Monoclinic Ag3In3GaSb from first principles

Ag3In3GaSb was derived from Ag3In3SnSb (Pm; itself made from Ag3Sn by substitution) by replacing Sn by Ga.

Structure relaxed by r2SCAN in the program VASP. Relaxed separately: PBE (VASP) and the machine-learned potential PET-MAD-S 1.6.

Computing times, on virtual CPUs of a shared server
Method | k-points | One run
r2SCAN (VASP) | 5×8×6 | 3.6 min on 6 CPUs
PBE (VASP) | 5×8×6 | 3.7 min on 2 CPUs
LAK (VASP) | 5×8×6 | 5.3 min on 4 CPUs
PET-MAD-S 1.6 | n/a | under 1 s on 1 CPU
One run is the wall time to compute the 8-atom cell from scratch, at fixed geometry with those k-points, plus any analysis of its bands, orbitals and charges, which differs between methods.

A machine-learned potential finds that this structure, once disturbed, distorts and gains at least 8 meV per atom. The density of states is a broadened average over interpolated bands, and can be 20% or more from the value at the Fermi level itself.

The crystal is monoclinic (Pm). Its primitive cell in JSON:
{"lattice_angstrom": [[-7.3709, -0.0525, 0.0], [0.0, 0.0, -4.3913], [0.1754, -5.673, 0.0]], "species": ["Ag", "Ag", "Ag", "In", "In", "In", "Ga", "Sb"], "fractional": [[0.1951, 0.5, 0.9681], [0.6658, 0.0, 0.4783], [0.8149, 0.5, 0.7512], [0.0736, 0.0, 0.6922], [0.294, 0.0, 0.2596], [0.892, 0.5, 0.2586], [0.4281, 0.5, 0.6095], [0.6365, 0.0, 0.9824]]}

At 0 K, PET-MAD-S 1.6 finds almost no stiffness against one strain. In r2SCAN it is unstable against its elements.

Property | Method and value
Formation energy (eV/atom) | r2SCAN gives 0.056, PBE gives 0.040, PET-MAD-S 1.6 gives 0.050
Volume per atom (Å³) | r2SCAN gives 22.96, PBE gives 23.64, PET-MAD-S 1.6 gives 22.75
Density of states at E_F (states/eV per atom) | r2SCAN gives 0.33, PBE gives 0.37

It has no band gap in r2SCAN.